Cubic W3Mn20C6 from first principles

The starting structure is Materials Project mp-1193083.

VASP relaxed the atoms and the lattice in PBE, with PBE PAW potentials (C, Mn_pv, W_sv), a 520 eV cutoff, Gaussian smearing of 0.1 eV and 5×5×5 k-points along the computed cell's own vectors. The spins are collinear and spin–orbit coupling is left out, so no moment has an orbital part. An atom's moment is the part within a sphere round it, so the atoms' moments needn't add up to the cell's. In a test, such moments on V to Ni lay typically 0.2 to 0.4 μB from measured ordered moments.

Computing times, on virtual CPUs of a shared Intel Xeon server
Method | k-points | Work | Runs | Total CPU time
PBE (VASP) | 5×5×5 | 1 cell of 29 atoms, relaxed | 2 | 81 min
A total includes any relaxation, mostly from another method's geometry, and further runs for band edges, spin states, other properties or references, whose cells and meshes can differ.

The PBE formation energy is against the pure elements, each relaxed by the same method, and has no fitted corrections. In a test on known compounds, such values lay typically 0.05 eV per atom from measured enthalpies, and over 0.18 in one case of ten. It doesn't show whether the crystal is stable against other compounds.

Net spin moment of the 29-atom cell: PBE gives 15.48 μB
Formation energy: PBE gives −0.056 eV/atom
Volume: PBE gives 10.02 Å³ per atom

In PBE the state given has parallel spins, and no gap or one of under 0.1 eV. Its spins started with sizes of 4 μB on Mn. The crystal was relaxed from a start with parallel spins. No other order was tried, so the true one is left open. The relaxation kept the symmetry of the atoms and their starting spins. Any distortions of under 0.02 Å were then averaged out.

The crystal is cubic (Fm-3m). Its 29-atom cell in fractional coordinates:
a, b, c = 7.436, 7.436, 7.436 Å; α, β, γ = 60°, 60°, 60°
C 0.7251 0.7251 0.2749
C 0.2749 0.7251 0.2749
C 0.7251 0.2749 0.2749
C 0.2749 0.2749 0.7251
C 0.7251 0.2749 0.7251
C 0.2749 0.7251 0.7251
Mn 0.6155 0.6155 0.1534
Mn 0.6155 0.1534 0.6155
Mn 0.1534 0.6155 0.6155
Mn 0.6155 0.6155 0.6155
Mn 0.3845 0.3845 0.8466
Mn 0.3845 0.8466 0.3845
Mn 0.8466 0.3845 0.3845
Mn 0.3845 0.3845 0.3845
Mn 0 0 0.3414
Mn 0.6586 0 0.3414
Mn 0 0.6586 0.3414
Mn 0.6586 0.3414 0
Mn 0 0.3414 0
Mn 0 0.3414 0.6586
Mn 0.3414 0.6586 0
Mn 0.3414 0 0.6586
Mn 0.3414 0 0
Mn 0 0 0.6586
Mn 0 0.6586 0
Mn 0.6586 0 0
W 0 0 0
W 0.75 0.75 0.75
W 0.25 0.25 0.25

Spin moments in μB, in the same order of atoms:
PBE: −0.06 −0.06 −0.06 −0.06 −0.06 −0.06 0.95 0.95 0.95 0.95 0.95 0.95 0.95 0.95 0.74 0.74 0.74 0.74 0.74 0.74 0.74 0.74 0.74 0.74 0.74 0.74 −0.06 −0.31 −0.31